Tetragonal LuCrRh6 from first principles

This crystal was built from YCrPt6 (P4/mmm) by replacing Pt by Rh, then replacing Y by Lu.

How was it computed?
r2SCAN: meta-GGA DFT (our DFT code), gave the structure
HSE06: hybrid DFT (our DFT code), relaxed for itself
PBEsol: plane-wave DFT (our DFT code), relaxed for itself
MACE-MPA-0: machine-learned potential, relaxed for itself

Computing times, on virtual CPUs of a shared AMD EPYC server
Method | k-points | One run
r2SCAN (our DFT code) | 10×10×5 | 63 s on 1 CPU
PBEsol (our DFT code) | 10×10×5 | 42 s on 1 CPU
SCAN (VASP) | 10×10×5 | not given
MS0 (VASP) | 10×10×5 | not given
HSE06 (our DFT code) | 8×8×4 | 75 s on 6 CPUs
MACE-MPA-0 | n/a | under 1 s on 1 CPU
One run is the wall time to compute the 8-atom cell from scratch, at fixed geometry with those k-points, plus any analysis of its bands, orbitals and charges, which differs between methods.

The properties listed below are for a state with no moment on Cr. HSE06 tends to make a metal's bands too wide and its moments too large, so a GGA is often nearer to measurement. The density of states is a broadened average over interpolated bands, and can be 20% or more from the value at the Fermi level itself.

Where are the atoms?
data_LuCrRh6
_symmetry_space_group_name_H-M 'P4/mmm'
_symmetry_Int_Tables_number 123
_cell_length_a 3.851
_cell_length_b 3.851
_cell_length_c 7.773
_cell_angle_alpha 90
_cell_angle_beta 90
_cell_angle_gamma 90
loop_
_atom_site_label
_atom_site_fract_x
_atom_site_fract_y
_atom_site_fract_z
Cr1 0 0 0.5
Lu1 0 0 0
Rh1 0.5 0.5 0
Rh2 0.5 0.5 0.5
Rh3 0 0.5 0.2731

What does the calculation predict?
Property | r2SCAN | HSE06 | PBEsol | MACE-MPA-0
Formation energy (eV/atom) | −0.315 | −0.255 | −0.319 | −0.344
Volume per atom (Å³) | 14.41 | 14.25 | 14.16 | 14.87
Bulk modulus (GPa) | 226 | 231 | 235 | 202
Density of states at E_F (states/eV per atom) | 0.76 | 0.47 | 0.83 | n/a
Shear modulus (GPa) | 122 | 130 | 128 | 92
Debye temperature from elasticity (K) | 432 | 445 | 440 | 379
Highest phonon at Γ (cm⁻¹) | n/a | 252 | 250 | 205

It has no band gap in r2SCAN, and the states at the Fermi level are mainly Rh d and Cr d. It has none in HSE06 either.

What is known of its stability?
At 0 K, PBEsol finds no imaginary vibration at the zone centre.